Relaxed structures: MoZrS4

In MoZrS4, every Zr atom was replaced by Ti, Nb, Hf or Pb. Each began in the structure of MoZrS4, and the atoms and the lattice relaxed within its symmetry.

MoZrS4 (Cmmm), unstable to distortion according to a learned potential, relaxed in PBE (Quantum ESPRESSO):
{"group": "Cmmm", "cell": {"a": 8.542, "b": 8.64, "c": 3.426}, "sites": [["Mo", "2c", 0, 0.5, 0.5], ["S", "4h", 0.2127, 0, 0.5], ["S", "4i", 0, 0.3056, 0], ["Zr", "2a", 0, 0, 0]]}

MoTiS4 (Cmmm), unstable to distortion according to a learned potential, relaxed in PBEsol (GPAW):
{"group": "Cmmm", "cell": {"a": 8.193, "b": 8.329, "c": 3.237}, "sites": [["Mo", "2c", 0, 0.5, 0.5], ["S", "4h", 0.2068, 0, 0.5], ["S", "4i", 0, 0.2937, 0], ["Ti", "2a", 0, 0, 0]]}

MoTiS4 (Cmmm), unstable to distortion according to a learned potential, relaxed in PBE (SIESTA):
{"group": "Cmmm", "cell": {"a": 8.282, "b": 8.444, "c": 3.32}, "sites": [["Mo", "2c", 0, 0.5, 0.5], ["S", "4h", 0.2048, 0, 0.5], ["S", "4i", 0, 0.2964, 0], ["Ti", "2a", 0, 0, 0]]}

MoNbS4 (Cmmm), unstable to distortion according to a learned potential, relaxed in PBE (SIESTA):
{"group": "Cmmm", "cell": {"a": 8.427, "b": 8.481, "c": 3.3}, "sites": [["Mo", "2c", 0, 0.5, 0.5], ["Nb", "2a", 0, 0, 0], ["S", "4h", 0.2122, 0, 0.5], ["S", "4i", 0, 0.2947, 0]]}

MoHfS4 (Cmmm), unstable to distortion according to a learned potential, relaxed in PBE (SIESTA):
{"group": "Cmmm", "cell": {"a": 8.48, "b": 8.557, "c": 3.457}, "sites": [["Hf", "2a", 0, 0, 0], ["Mo", "2c", 0, 0.5, 0.5], ["S", "4h", 0.2092, 0, 0.5], ["S", "4i", 0, 0.3041, 0]]}

MoPbS4 (Cmmm), unstable to distortion according to a learned potential, relaxed in r2SCAN (VASP):
{"group": "Cmmm", "cell": {"a": 8.433, "b": 8.496, "c": 3.909}, "sites": [["Mo", "2c", 0, 0.5, 0.5], ["Pb", "2a", 0, 0, 0], ["S", "4g", 0.173, 0.5, 0], ["S", "4j", 0, 0.2259, 0.5]]}

MoPbS4 (Cmmm), unstable to distortion according to a learned potential, relaxed in PBEsol (GPAW):
{"group": "Cmmm", "cell": {"a": 8.26, "b": 8.368, "c": 3.916}, "sites": [["Mo", "2c", 0, 0.5, 0.5], ["Pb", "2a", 0, 0, 0], ["S", "4g", 0.1716, 0.5, 0], ["S", "4j", 0, 0.2229, 0.5]]}

MoTiS4 (Cmmm), held on the lattice of MoZrS4, relaxed in r2SCAN (VASP):
{"group": "Cmmm", "cell": {"a": 8.497, "b": 8.583, "c": 3.455}, "sites": [["Mo", "2c", 0, 0.5, 0.5], ["S", "4h", 0.1989, 0, 0.5], ["S", "4i", 0, 0.3043, 0], ["Ti", "2a", 0, 0, 0]]}

MoTiS4 (Cmmm), held on the lattice of MoZrS4, relaxed in PBEsol (GPAW):
{"group": "Cmmm", "cell": {"a": 8.468, "b": 8.549, "c": 3.355}, "sites": [["Mo", "2c", 0, 0.5, 0.5], ["S", "4h", 0.2028, 0, 0.5], ["S", "4i", 0, 0.3005, 0], ["Ti", "2a", 0, 0, 0]]}

MoTiS4 (Cmmm), held on the lattice of MoZrS4, relaxed in PBE (SIESTA):
{"group": "Cmmm", "cell": {"a": 8.538, "b": 8.639, "c": 3.447}, "sites": [["Mo", "2c", 0, 0.5, 0.5], ["S", "4h", 0.2003, 0, 0.5], ["S", "4i", 0, 0.3035, 0], ["Ti", "2a", 0, 0, 0]]}
